Relaxed structures: Sn2Si4CGe5

Hydrostatic pressure was applied to Sn2Si4CGe5. The atoms and the lattice relaxed at each pressure.

Sn2Si4CGe5 (Cm), relaxed in PBE (VASP):
{"group": "Cm", "cell": {"a": 20.732, "b": 3.906, "c": 6.923, "beta": 109.31}, "sites": [["C", "2a", 0.2979, 0.5, 0.4845], ["Ge", "2a", 0.1226, 0, 0.1114], ["Ge", "2a", 0.1239, 0.5, 0.6387], ["Ge", "2a", 0.2864, 0, 0.9286], ["Ge", "2a", 0.4525, 0, 0.7776], ["Ge", "2a", 0.4639, 0.5, 0.2963], ["Si", "2a", 0.0023, 0.5, 0.5038], ["Si", "2a", 0.1653, 0, 0.8358], ["Si", "2a", 0.3256, 0, 0.6244], ["Si", "2a", 0.4972, 0.5, 0.9919], ["Sn", "2a", 0.1824, 0.5, 0.3582], ["Sn", "2a", 0.3301, 0.5, 0.1988]]}

Sn2Si4CGe5 (started in Cm), at 2 GPa, relaxed in r2SCAN (VASP):
12
Lattice="0 3.8457 -0.0002 2.2692 0.0002 -6.4026 -7.9273 1.9232 -6.3974" pbc="T T T"
Si -3.409 1.924 -9.632
Si -6.749 3.848 -9.591
Ge -4.515 3.847 -8.901
Ge -1.272 1.923 -8.686
Sn -4.238 3.843 -6.358
Si 2.206 3.846 -6.387
Si -1.33 1.923 -6.246
C -2.111 3.847 -5.683
Ge 1.016 1.923 -5.586
Ge -5.733 1.92 -5.544
Sn -2.247 3.846 -3.432
Ge 0.099 3.848 -2.358

Sn2Si4CGe5 (started in Cm), at 2 GPa, relaxed in PBE (VASP):
12
Lattice="-0.0003 3.868 -0.0003 2.2963 0.0003 -6.4669 -8.0003 1.935 -6.4541" pbc="T T T"
Si -3.43 1.936 -9.729
Si -6.807 3.869 -9.684
Ge -4.552 3.871 -8.989
Ge -1.282 1.934 -8.753
Si 2.228 3.868 -6.45
Sn -4.257 3.869 -6.421
Si -1.361 1.933 -6.283
C -2.115 3.868 -5.745
Ge -5.787 1.935 -5.597
Ge 1.018 1.934 -5.643
Sn -2.261 3.868 -3.479
Ge 0.103 3.868 -2.378

Sn2Si4CGe5 (started in Cm), at 4 GPa, relaxed in r2SCAN (VASP):
12
Lattice="0 3.8155 -0.0002 2.2515 0.0004 -6.3585 -7.8747 1.9083 -6.3566" pbc="T T T"
Si -3.385 1.908 -9.57
Si -6.707 3.818 -9.53
Ge -4.487 3.815 -8.845
Ge -1.264 1.909 -8.621
Sn -4.207 3.814 -6.319
Si 2.186 3.816 -6.342
Si -1.326 1.908 -6.201
C -2.092 3.816 -5.648
Ge -5.698 1.906 -5.511
Ge 1.001 1.908 -5.548
Sn -2.231 3.816 -3.409
Ge 0.097 3.818 -2.339

Sn2Si4CGe5 (started in Cm), at 4 GPa, relaxed in PBE (VASP):
12
Lattice="-0.0002 3.8339 -0.0004 2.2765 0.0005 -6.4174 -7.9397 1.9181 -6.4076" pbc="T T T"
Si -3.4 1.92 -9.66
Si -6.757 3.836 -9.614
Ge -4.518 3.837 -8.927
Ge -1.272 1.917 -8.679
Sn -4.222 3.834 -6.378
Si 2.204 3.834 -6.399
Si -1.356 1.916 -6.231
C -2.094 3.834 -5.704
Ge -5.748 1.917 -5.561
Ge 1.001 1.917 -5.6
Sn -2.242 3.833 -3.453
Ge 0.101 3.835 -2.357

Sn2Si4CGe5 (started in Cm), at 6 GPa, relaxed in r2SCAN (VASP):
12
Lattice="0.0002 3.788 0.0002 2.2358 -0.0002 -6.319 -7.8261 1.8934 -6.3193" pbc="T T T"
Si -3.36 1.89 -9.514
Si -6.667 3.789 -9.474
Ge -4.46 3.784 -8.794
Ge -1.256 1.893 -8.561
Sn -4.179 3.789 -6.284
Si 2.168 3.788 -6.301
Si -1.323 1.894 -6.158
C -2.075 3.788 -5.615
Ge -5.666 1.895 -5.482
Ge 0.988 1.894 -5.514
Sn -2.216 3.787 -3.389
Ge 0.096 3.79 -2.322

Sn2Si4CGe5 (started in Cm), at 6 GPa, relaxed in PBE (VASP):
12
Lattice="-0.0002 3.8019 -0.0002 2.2591 0.0003 -6.3749 -7.8859 1.9017 -6.3676" pbc="T T T"
Si -3.37 1.902 -9.601
Si -6.713 3.804 -9.553
Ge -4.488 3.804 -8.874
Ge -1.261 1.9 -8.613
Si 2.183 3.802 -6.355
Sn -4.192 3.803 -6.343
Si -1.352 1.901 -6.185
C -2.077 3.802 -5.669
Ge 0.986 1.901 -5.562
Ge -5.713 1.902 -5.531
Sn -2.225 3.8 -3.431
Ge 0.099 3.804 -2.337
